Relaxed structures: Ag2HgSnSe4

In Ag2HgSnSe4, one Hg atom in 4 was replaced by Cd or Au. All runs used one cell of 32 atoms, in which the atoms and the lattice relaxed.

Cd substituting for Hg in Ag2HgSnSe4 (Pmn21), 1 in 4, relaxed in r2SCAN:
32
Lattice="0 7.5075 7.1 0 -7.5023 7.0945 8.4551 -0.0026 -7.0972" pbc="T T T"
Ag 6.305 1.327 -3.521
Se 6.283 -1.194 -2.598
Ag 2.066 -1.319 0.017
Ag 6.386 -1.322 0.025
Hg 4.227 2.636 0.179
Se 6.396 1.198 0.942
Se 6.389 -6.312 0.951
Se 2.066 1.193 0.954
Se 4.225 -2.394 1.12
Ag 2.15 1.33 3.577
Ag 6.314 1.311 3.565
Hg 0 -2.622 3.742
Sn 4.226 -2.499 3.683
Sn 4.229 5.006 3.686
Se 2.172 -1.192 4.499
Se 6.297 -1.21 4.489
Se 2.158 6.294 4.492
Se 4.217 -4.891 4.559
Se 4.238 2.614 4.561
Se 0 2.43 4.668
Ag 2.069 -1.319 7.122
Ag 6.389 -1.317 7.114
Sn 0 -5.017 7.24
Sn 0 2.503 7.229
Hg 4.228 2.639 7.276
Se 2.059 1.201 8.039
Se 0 -2.629 8.125
Se 0 4.89 8.122
Se 4.23 -2.392 8.217
Ag 2.141 1.314 10.662
Cd 0 -2.61 10.811
Se 0 2.406 11.777

Cd substituting for Hg in Ag2HgSnSe4 (Pmn21), 1 in 4, relaxed in PBEsol:
32
Lattice="0 7.3879 7.0154 0 -7.3855 7.0129 8.4209 -0.0012 -7.0141" pbc="T T T"
Ag 6.288 1.305 -3.472
Se 6.271 -1.16 -2.546
Ag 2.067 -1.299 0.025
Ag 6.351 -1.301 0.035
Hg 4.21 2.583 0.168
Se 6.35 -6.227 0.96
Se 2.071 1.16 0.962
Se 6.355 1.165 0.951
Se 4.208 -2.334 1.067
Ag 2.133 1.307 3.542
Ag 6.297 1.29 3.532
Sn 4.209 -2.468 3.64
Sn 4.212 4.919 3.641
Hg 0 -2.569 3.69
Se 4.201 -4.876 4.496
Se 2.149 -1.159 4.468
Se 6.284 -1.176 4.457
Se 4.22 2.511 4.497
Se 2.137 6.21 4.458
Se 0 2.365 4.574
Ag 2.07 -1.299 7.049
Ag 6.354 -1.297 7.039
Sn 0 2.469 7.145
Sn 0 -4.933 7.156
Hg 4.211 2.584 7.182
Se 0 -2.526 8.019
Se 2.065 1.166 7.965
Se 0 4.873 8.016
Se 4.213 -2.333 8.081
Ag 2.124 1.291 10.546
Cd 0 -2.563 10.681
Se 0 2.345 11.598

Au substituting for Hg in Ag2HgSnSe4 (Pmn21), 1 in 4, relaxed in r2SCAN:
32
Lattice="0 7.5052 7.0955 0 -7.5052 7.0955 8.3545 0 -7.0955" pbc="T T T"
Ag 6.282 1.316 -3.543
Se 6.216 -1.191 -2.597
Ag 2.036 -1.354 -0.043
Ag 6.46 -1.435 0.015
Hg 4.157 2.612 0.209
Se 6.334 -6.346 0.926
Se 6.309 1.142 0.904
Se 2.02 1.16 0.926
Se 4.192 -2.393 1.081
Ag 6.183 1.39 3.514
Ag 2.072 1.316 3.553
Hg 0 -2.64 3.719
Sn 4.211 -2.476 3.656
Sn 4.144 5.029 3.656
Se 2.138 -1.191 4.499
Se 6.234 -1.118 4.453
Se 2.12 6.387 4.453
Se 4.226 -4.866 4.555
Se 0 2.522 4.631
Se 4.129 2.639 4.555
Ag 1.895 -1.435 7.111
Ag 6.318 -1.354 7.052
Sn 0 -4.96 7.217
Sn 0 2.46 7.194
Hg 4.198 2.612 7.305
Se 2.046 1.142 7.999
Se 0 4.849 8.111
Se 4.162 -2.393 8.176
Se 0 -2.71 8.343
Ag 2.171 1.39 10.609
Au 0 -2.489 11.312
Se 0 2.389 11.736

Au substituting for Hg in Ag2HgSnSe4 (Pmn21), 1 in 4, relaxed in PBEsol (doubtful: this method may have relaxed the cell to another structure than the given one):
32
Lattice="0 7.378 7.0107 0 -7.3737 7.0061 8.3576 -0.0022 -7.0084" pbc="T T T"
Ag 6.285 1.293 -3.448
Se 6.237 -1.164 -2.549
Ag 2.077 -1.292 0.017
Ag 6.365 -1.317 0.026
Hg 4.169 2.553 0.168
Se 6.321 -6.221 0.967
Se 4.202 -2.34 1.048
Se 6.307 1.149 0.962
Se 2.037 1.155 0.969
Ag 6.222 1.264 3.55
Hg 0 -2.583 3.636
Sn 4.21 -2.443 3.633
Ag 2.072 1.295 3.561
Sn 4.148 4.932 3.635
Se 4.193 -4.868 4.484
Se 2.121 -1.162 4.46
Se 6.291 -1.179 4.453
Se 0 2.466 4.528
Se 4.165 2.508 4.486
Se 2.067 6.197 4.456
Ag 1.993 -1.315 7.034
Ag 6.28 -1.29 7.025
Sn 0 -4.868 7.137
Sn 0 2.449 7.096
Hg 4.189 2.555 7.177
Se 2.051 1.151 7.97
Se 0 4.862 7.979
Se 0 -2.518 8.129
Se 4.156 -2.338 8.057
Ag 2.135 1.266 10.558
Au 0 -2.489 10.735
Se 0 2.336 11.565
